Relaxed structures: NaCuZr2F11

One point defect at a time was put into NaCuZr2F11: F vacancy (site 5 of 6); Zr interstitial; Ar interstitial. The perfect cell has 30 atoms. Its lattice was held, and the atoms relaxed.

NaCuZr2F11 (P-1), spin-polarized, relaxed in r2SCAN:
{"group": "P-1", "cell": {"a": 5.435, "b": 5.785, "c": 7.649, "alpha": 110.48, "beta": 96.33, "gamma": 106.28}, "sites": [["Cu", "1g", 0, 0.5, 0.5], ["F", "1f", 0.5, 0, 0.5], ["F", "2i", 0.1986, 0.9334, 0.722], ["F", "2i", 0.2027, 0.3819, 0.6514], ["F", "2i", 0.2278, 0.8032, 0.1137], ["F", "2i", 0.2535, 0.511, 0.3479], ["F", "2i", 0.3588, 0.3326, 0.0286], ["Na", "1a", 0, 0, 0], ["Zr", "2i", 0.485, 0.2677, 0.7635]]}

NaCuZr2F11 (P-1), spin-polarized, relaxed in PBEsol:
{"group": "P-1", "cell": {"a": 5.482, "b": 5.804, "c": 7.651, "alpha": 110.68, "beta": 96.16, "gamma": 106.04}, "sites": [["Cu", "1g", 0, 0.5, 0.5], ["F", "1f", 0.5, 0, 0.5], ["F", "2i", 0.1912, 0.944, 0.7171], ["F", "2i", 0.2203, 0.3989, 0.6506], ["F", "2i", 0.2421, 0.5151, 0.3417], ["F", "2i", 0.2463, 0.8174, 0.1141], ["F", "2i", 0.3495, 0.3377, 0.0246], ["Na", "1a", 0, 0, 0], ["Zr", "2i", 0.4839, 0.2684, 0.7628]]}

A neutral F vacancy (site 5 of 6) in NaCuZr2F11 (P-1), 30-atom cell, spin-polarized, relaxed in r2SCAN:
29
Lattice="3.8334 5.5395 -0.0252 2.4299 -2.5408 -6.9751 -4.6076 3.037 -6.9591" pbc="T T T"
F -0.888 2.342 -13.74
Zr -0.578 3.808 -12.212
F 0.417 5.501 -11.901
F 1.056 2.931 -11.718
F -1.62 2.356 -11.333
Cu -3.335 1.746 -10.394
F 0.352 1.233 -9.496
F 1.531 6.085 -9.235
F 2.197 3.438 -8.94
F -2.999 3.472 -8.904
Zr 3.241 5.158 -8.661
F 0.961 -1.192 -7.746
F -0.76 4.685 -7.694
F 4.499 1.438 -7.18
Na -0.687 8.458 -7.182
F -0.393 1.14 -7.113
Na 0.619 3.143 -7.078
F 2.22 4.704 -6.793
F 0.77 7.082 -6.222
Zr -1.514 0.732 -5.296
F -0.574 2.524 -5.072
F 0.206 -0.126 -4.635
F 1.269 4.701 -4.495
F 2.846 1.777 -3.812
Cu -0.399 4.211 -3.508
F 1.605 6.971 -3.48
F 3.417 3.854 -2.361
F 0.511 3.006 -2.233
Zr 2.291 2.298 -1.731

A neutral F vacancy (site 5 of 6) in NaCuZr2F11 (P-1), 30-atom cell, spin-polarized, relaxed in PBEsol (doubtful):
29
Lattice="3.8817 5.5747 -0.0121 2.4199 -2.5453 -6.9659 -4.6618 3.0372 -6.9734" pbc="T T T"
F -0.986 2.389 -13.755
Zr -0.62 3.801 -12.206
F 0.403 5.458 -11.862
F 0.978 2.867 -11.717
F -1.71 2.364 -11.355
Cu -3.392 1.746 -10.395
F 0.367 1.222 -9.49
F 1.578 6.179 -9.227
F 2.18 3.522 -8.953
F -3.109 3.533 -8.931
Zr 3.259 5.204 -8.657
F 0.909 -1.22 -7.767
F -0.836 4.648 -7.697
F -0.394 1.13 -7.11
F 4.579 1.431 -7.14
Na 0.622 3.163 -7.088
Na -0.695 8.51 -7.139
F 2.225 4.758 -6.797
F 0.832 7.16 -6.208
Zr -1.529 0.731 -5.3
F -0.538 2.479 -5.049
F 0.143 -0.196 -4.62
F 1.235 4.765 -4.521
F 2.863 1.774 -3.803
Cu -0.395 4.236 -3.515
F 1.63 7.012 -3.48
F 3.486 3.824 -2.357
F 0.575 3.138 -2.211
Zr 2.307 2.318 -1.725

A neutral Zr interstitial in NaCuZr2F11 (P-1), 30-atom cell, spin-polarized, relaxed in r2SCAN:
31
Lattice="3.8334 5.5395 -0.0252 2.4299 -2.5408 -6.9751 -4.6076 3.037 -6.9591" pbc="T T T"
F -0.855 2.617 -13.58
Zr -0.771 4.169 -12.029
F 0.861 2.835 -11.611
F 0.577 5.538 -11.548
F -1.714 2.681 -11.112
F 3.532 4.702 -10.771
F 0.465 1.191 -9.398
F 2.094 3.258 -9.279
F 1.614 6.348 -9.219
Zr 3.013 5.073 -8.769
F 0.885 -1.243 -8.098
F -0.571 4.499 -7.794
Na 0.805 2.819 -7.379
F -0.415 1.045 -7.127
F 1.996 4.635 -7.073
F 4.952 1.55 -6.856
Na -4.419 3.208 -6.919
F 0.784 7.027 -6.359
F 2.342 1.897 -6.061
F -0.983 3.004 -5.501
Zr -1.464 0.824 -5.349
F 3.715 4.841 -5.227
F 1.204 4.745 -4.563
Zr -0.423 3.906 -3.714
Cu 1.047 -1.027 -3.579
F 2.975 2.117 -3.389
Cu 0.163 1.289 -3.318
F 0.867 3.591 -2.111
F 3.604 4.161 -2.048
F 1.442 0.917 -1.773
Zr 2.563 2.586 -1.35

A neutral Zr interstitial in NaCuZr2F11 (P-1), 30-atom cell, spin-polarized, relaxed in PBEsol:
31
Lattice="3.8817 5.5747 -0.0121 2.4199 -2.5453 -6.9659 -4.6618 3.0372 -6.9734" pbc="T T T"
Na -2.064 0.7 -13.827
F -0.864 2.635 -13.629
F 0.524 5.557 -11.589
F 0.682 2.791 -11.45
F -1.954 2.712 -11.35
F 3.602 4.761 -10.698
F -2.098 0.868 -9.254
F 0.557 1.144 -9.252
F 2.128 3.298 -9.246
Zr 3.05 5.089 -8.695
F 0.835 -1.288 -8.008
F -0.618 4.466 -7.829
Na 0.788 2.828 -7.349
F 1.929 4.714 -7.079
F -0.414 1.016 -7.034
F 5.088 1.491 -6.856
F 0.835 7.151 -6.334
F 2.459 1.982 -6.154
F -1.014 3.044 -5.458
Zr -1.525 0.85 -5.307
Zr 3.863 1.137 -5.118
F 3.535 4.81 -5.1
F 1.043 4.871 -4.624
Zr -0.445 3.92 -3.683
Cu 1.053 -0.999 -3.563
Cu 0.206 1.323 -3.376
F 3.016 2.032 -3.407
F 0.968 3.641 -2.193
F 3.692 4.096 -2.108
F 1.431 0.936 -1.782
Zr 2.6 2.568 -1.395

A neutral Ar interstitial in NaCuZr2F11 (P-1), 30-atom cell, spin-polarized, relaxed in r2SCAN:
31
Lattice="3.8334 5.5395 -0.0252 2.4299 -2.5408 -6.9751 -4.6076 3.037 -6.9591" pbc="T T T"
F 0.284 5.643 -11.851
Ar -0.852 0.477 -11.743
F 0.643 2.874 -11.441
Cu 1.985 1.837 -10.502
Cu -3.345 1.792 -10.296
F 0.703 1.067 -9.355
F -1.992 0.839 -9.254
F 2.057 3.631 -9.106
Zr 3.35 5.074 -8.605
F -0.864 4.268 -7.8
F 4.77 4.105 -7.704
Na -4.375 2.867 -7.271
F -0.172 0.974 -7.012
Na 0.72 3.055 -6.983
F -1.999 6.799 -6.971
F 3.57 -0.565 -6.842
F 2.311 4.616 -6.805
F 1.063 6.87 -6.727
F 2.433 1.887 -6.377
Zr 2.34 6.238 -5.365
Zr 3.77 1.022 -5.285
F -0.512 2.421 -5.01
F 0.804 4.934 -4.816
F 2.439 -0.322 -4.49
F 3.702 5.038 -4.491
F 2.949 1.899 -3.548
F 1.862 6.686 -3.311
F 0.928 3.552 -2.452
F 1.291 0.69 -2.061
F 3.788 3.772 -2.119
Zr 2.335 2.343 -1.598

A neutral Ar interstitial in NaCuZr2F11 (P-1), 30-atom cell, spin-polarized, relaxed in PBEsol:
31
Lattice="3.8817 5.5747 -0.0121 2.4199 -2.5453 -6.9659 -4.6618 3.0372 -6.9734" pbc="T T T"
F 0.28 5.656 -11.888
Ar -0.863 0.558 -11.792
F 0.68 2.893 -11.455
Cu 1.994 1.819 -10.507
Cu -3.411 1.796 -10.326
F 0.671 1.063 -9.395
F -2.064 0.835 -9.296
F 2.058 3.652 -9.078
Zr 3.334 5.12 -8.64
F 0.927 -1.367 -7.775
F -0.904 4.363 -7.66
Na -4.465 2.899 -7.273
F -0.281 1.008 -7.086
F 4.983 1.307 -7.019
Na 0.712 3.075 -6.954
F 3.575 -0.508 -6.815
F 2.368 4.626 -6.809
F 0.984 6.827 -6.655
F 2.402 1.931 -6.183
Zr 2.346 6.232 -5.38
Zr 3.822 1.022 -5.252
F -0.558 2.361 -5.034
F 0.867 4.848 -4.811
F 2.441 -0.293 -4.475
F 3.745 5.087 -4.475
F 3.155 1.809 -3.418
F 1.786 6.725 -3.379
F 0.937 3.499 -2.484
F 3.811 3.823 -2.12
F 1.355 0.71 -2.004
Zr 2.38 2.367 -1.573
